Computed properties of K5AuCS (R3m)

The starting structure is that of K5CuSb2 (R-3m), with Cu replaced by Au and Sb replaced by equal parts of C and S in one ordered arrangement.

How was it computed?
VASP relaxed the cell in PBE, with PBE PAW potentials (C, S, K_sv, Au), a 520 eV cutoff, Gaussian smearing of 0.1 eV. A copy was also relaxed with the machine-learned potential SevenNet-0.

Computing times, on virtual CPUs of a shared server
Method | k-points | One run
PBE (VASP) | 8×8×8 | 3.5 min on 8 CPUs
SevenNet-0 | n/a | under 1 s on 1 CPU
One run is the wall time to compute the 8-atom cell from scratch, at fixed geometry with those k-points, plus any analysis of its bands, orbitals and charges, which differs between methods.

The density of states is a broadened average over interpolated bands, and can be 20% or more from the value at the Fermi level itself. The formation energy's elemental references include diamond-cubic C and the S8 molecule.

Where are the atoms?
data_K5AuCS
_symmetry_space_group_name_H-M 'R3m'
_symmetry_Int_Tables_number 160
_cell_length_a 5.351
_cell_length_b 5.351
_cell_length_c 37.846
_cell_angle_alpha 90
_cell_angle_beta 90
_cell_angle_gamma 120
loop_
_atom_site_label
_atom_site_fract_x
_atom_site_fract_y
_atom_site_fract_z
C1 0 0 0.106
S1 0 0 0.9875
K1 0 0 0.4544
K2 0 0 0.6205
K3 0 0 0.3453
K4 0 0 0.7504
K5 0 0 0.1821
Au1 0 0 0.0538

What does the calculation predict?
Method | Formation energy (eV/atom) | Volume per atom (Å³) | Density of states at E_F (states/eV per atom)
PBE | 0.004 | 39.10 | 0.85
SevenNet-0 | −0.089 | 40.49 | n/a

It has no band gap in PBE. In Quantum ESPRESSO, PBE gives a volume per atom of 38.07 Å³. Local-orbital PBE+D3(BJ) in the program CP2K disagrees on the volume per atom, giving 36.18 Å³.

What is known of its stability?
At 0 K, SevenNet-0 finds almost no stiffness against one strain.